Relaxed structures: ZrPtSi2

Biaxial strain was applied to ZrPtSi2 in the (010) plane. Positive strain is tensile. Indices refer to the conventional cell of the ordered crystal (Pmn21). The atoms and the rest of the lattice relaxed, so that the only stress is the imposed one.

ZrPtSi2 (Pmn21), -2.4% biaxial strain in the (010) plane, relaxed in PBE (VASP):
{"group": "Pmn2_1", "cell": {"a": 3.993, "b": 5.985, "c": 5.221}, "sites": [["Pt", "2a", 0, 0.8961, 0.866], ["Si", "2a", 0, 0.2646, 0.1394], ["Si", "2a", 0, 0.844, 0.3603], ["Zr", "2a", 0, 0.4164, 0.6343]]}

ZrPtSi2 (Pmn21), -1.2% biaxial strain in the (010) plane, relaxed in PBE (VASP):
{"group": "Pmn2_1", "cell": {"a": 4.042, "b": 5.899, "c": 5.285}, "sites": [["Pt", "2a", 0, 0.8963, 0.8627], ["Si", "2a", 0, 0.265, 0.14], ["Si", "2a", 0, 0.8467, 0.3615], ["Zr", "2a", 0, 0.4124, 0.6358]]}

ZrPtSi2 (Pmn21), +1.2% biaxial strain in the (010) plane, relaxed in PBE (VASP):
{"group": "Pmn2_1", "cell": {"a": 4.14, "b": 5.751, "c": 5.414}, "sites": [["Pt", "2a", 0, 0.8963, 0.8572], ["Si", "2a", 0, 0.2653, 0.1402], ["Si", "2a", 0, 0.8514, 0.3652], ["Zr", "2a", 0, 0.4059, 0.6374]]}

ZrPtSi2 (Pmn21), +2.4% biaxial strain in the (010) plane, relaxed in PBE (VASP):
{"group": "Pmn2_1", "cell": {"a": 4.19, "b": 5.684, "c": 5.478}, "sites": [["Pt", "2a", 0, 0.8962, 0.8549], ["Si", "2a", 0, 0.2651, 0.1397], ["Si", "2a", 0, 0.8533, 0.3679], ["Zr", "2a", 0, 0.4032, 0.6375]]}

ZrPtSi2 (Pmn21), +2.4% biaxial strain in the (010) plane, other dimensions held, relaxed in PBE (VASP):
{"group": "Pmn2_1", "cell": {"a": 4.19, "b": 5.822, "c": 5.478}, "sites": [["Pt", "2a", 0, 0.8972, 0.853], ["Si", "2a", 0, 0.265, 0.1418], ["Si", "2a", 0, 0.8534, 0.3658], ["Zr", "2a", 0, 0.4053, 0.6394]]}
